Relaxed structures: PdTe2

Biaxial strain was applied to PdTe2 in the (0001) plane. Positive strain is tensile. The atoms and the rest of the lattice relaxed, so that the only stress is the imposed one.

PdTe2 (P-3m1), -2% biaxial strain in the (0001) plane, relaxed in PBE (GPAW):
{"group": "P-3m1", "cell": {"a": 4.007, "c": 5.32}, "sites": [["Pd", "1a", 0, 0, 0], ["Te", "2d", "1/3", "2/3", 0.2666]]}

PdTe2 (P-3m1), -1% biaxial strain in the (0001) plane, relaxed in PBE (GPAW):
{"group": "P-3m1", "cell": {"a": 4.048, "c": 5.262}, "sites": [["Pd", "1a", 0, 0, 0], ["Te", "2d", "1/3", "2/3", 0.2649]]}

PdTe2 (P-3m1), +1% biaxial strain in the (0001) plane, relaxed in PBE (GPAW):
{"group": "P-3m1", "cell": {"a": 4.13, "c": 5.146}, "sites": [["Pd", "1a", 0, 0, 0], ["Te", "2d", "1/3", "2/3", 0.2618]]}

PdTe2 (P-3m1), +2% biaxial strain in the (0001) plane, relaxed in PBE (GPAW):
{"group": "P-3m1", "cell": {"a": 4.171, "c": 5.09}, "sites": [["Pd", "1a", 0, 0, 0], ["Te", "2d", "1/3", "2/3", 0.2603]]}

PdTe2 (P-3m1), +2% biaxial strain in the (0001) plane, other dimensions held, relaxed in PBE (GPAW):
{"group": "P-3m1", "cell": {"a": 4.171, "c": 5.204}, "sites": [["Pd", "1a", 0, 0, 0], ["Te", "2d", "1/3", "2/3", 0.2561]]}
